Relaxed structures: Na3Ba2CaP2Sb

In Na3Ba2CaP2Sb, every Sb atom was replaced by As or Bi. Each began in the structure of Na3Ba2CaP2Sb, and the atoms and the lattice relaxed within its symmetry.

Na3Ba2CaP2Sb (Amm2), relaxed in AM05 (SIESTA):
{"group": "Amm2", "cell": {"a": 4.673, "b": 13.56, "c": 8.008}, "sites": [["Ba", "4e", 0.5, 0.2158, 0.2191], ["Ca", "2b", 0.5, 0, 0.5755], ["Na", "2a", 0, 0, 0.2549], ["Na", "4d", 0, 0.1239, 0.8675], ["P", "4d", 0, 0.1577, 0.5046], ["Sb", "2b", 0.5, 0, 0.987]]}

Na3Ba2CaP2As (Amm2), relaxed in PBEsol (our DFT code):
{"group": "Amm2", "cell": {"a": 4.549, "b": 13.25, "c": 7.824}, "sites": [["As", "2b", 0.5, 0, 0.9857], ["Ba", "4e", 0.5, 0.2103, 0.2124], ["Ca", "2b", 0.5, 0, 0.5873], ["Na", "2a", 0, 0, 0.2474], ["Na", "4d", 0, 0.12, 0.8722], ["P", "4d", 0, 0.1571, 0.5052]]}

Na3Ba2CaP2As (Amm2), relaxed in AM05 (SIESTA):
{"group": "Amm2", "cell": {"a": 4.573, "b": 13.356, "c": 7.892}, "sites": [["As", "2b", 0.5, 0, 0.9856], ["Ba", "4e", 0.5, 0.2102, 0.2125], ["Ca", "2b", 0.5, 0, 0.5871], ["Na", "2a", 0, 0, 0.2475], ["Na", "4d", 0, 0.1195, 0.8719], ["P", "4d", 0, 0.1569, 0.5055]]}

Na3Ba2CaP2Bi (Amm2), relaxed in PBEsol (our DFT code):
{"group": "Amm2", "cell": {"a": 4.673, "b": 13.538, "c": 7.984}, "sites": [["Ba", "4e", 0.5, 0.2172, 0.2202], ["Bi", "2b", 0.5, 0, 0.9881], ["Ca", "2b", 0.5, 0, 0.5723], ["Na", "2a", 0, 0, 0.259], ["Na", "4d", 0, 0.1261, 0.866], ["P", "4d", 0, 0.1581, 0.5041]]}

Na3Ba2CaP2Bi (Amm2), relaxed in r2SCAN+D4 (our DFT code):
{"group": "Amm2", "cell": {"a": 4.705, "b": 13.638, "c": 8.046}, "sites": [["Ba", "4e", 0.5, 0.2174, 0.2209], ["Bi", "2b", 0.5, 0, 0.9871], ["Ca", "2b", 0.5, 0, 0.5731], ["Na", "2a", 0, 0, 0.2586], ["Na", "4d", 0, 0.1253, 0.8655], ["P", "4d", 0, 0.1574, 0.5042]]}

Na3Ba2CaP2Bi (Amm2), relaxed in AM05 (SIESTA):
{"group": "Amm2", "cell": {"a": 4.7, "b": 13.647, "c": 8.051}, "sites": [["Ba", "4e", 0.5, 0.217, 0.2202], ["Bi", "2b", 0.5, 0, 0.9884], ["Ca", "2b", 0.5, 0, 0.5721], ["Na", "2a", 0, 0, 0.2587], ["Na", "4d", 0, 0.1252, 0.8658], ["P", "4d", 0, 0.158, 0.5044]]}

Na3Ba2CaP2As (Amm2), held on the lattice of Na3Ba2CaP2Sb, relaxed in r2SCAN (our DFT code):
{"group": "Amm2", "cell": {"a": 4.692, "b": 13.607, "c": 8.032}, "sites": [["As", "2b", 0.5, 0, 0.983], ["Ba", "4e", 0.5, 0.21, 0.2122], ["Ca", "2b", 0.5, 0, 0.5902], ["Na", "2a", 0, 0, 0.2502], ["Na", "4d", 0, 0.1184, 0.8709], ["P", "4d", 0, 0.1571, 0.5052]]}

Na3Ba2CaP2As (Amm2), held on the lattice of Na3Ba2CaP2Sb, relaxed in PBEsol (our DFT code):
{"group": "Amm2", "cell": {"a": 4.648, "b": 13.452, "c": 7.942}, "sites": [["As", "2b", 0.5, 0, 0.9848], ["Ba", "4e", 0.5, 0.21, 0.2119], ["Ca", "2b", 0.5, 0, 0.589], ["Na", "2a", 0, 0, 0.2496], ["Na", "4d", 0, 0.1194, 0.8715], ["P", "4d", 0, 0.1579, 0.5049]]}

Na3Ba2CaP2As (Amm2), held on the lattice of Na3Ba2CaP2Sb, relaxed in AM05 (SIESTA):
{"group": "Amm2", "cell": {"a": 4.673, "b": 13.56, "c": 8.008}, "sites": [["As", "2b", 0.5, 0, 0.9847], ["Ba", "4e", 0.5, 0.21, 0.2121], ["Ca", "2b", 0.5, 0, 0.5886], ["Na", "2a", 0, 0, 0.2496], ["Na", "4d", 0, 0.1188, 0.8712], ["P", "4d", 0, 0.1576, 0.5052]]}
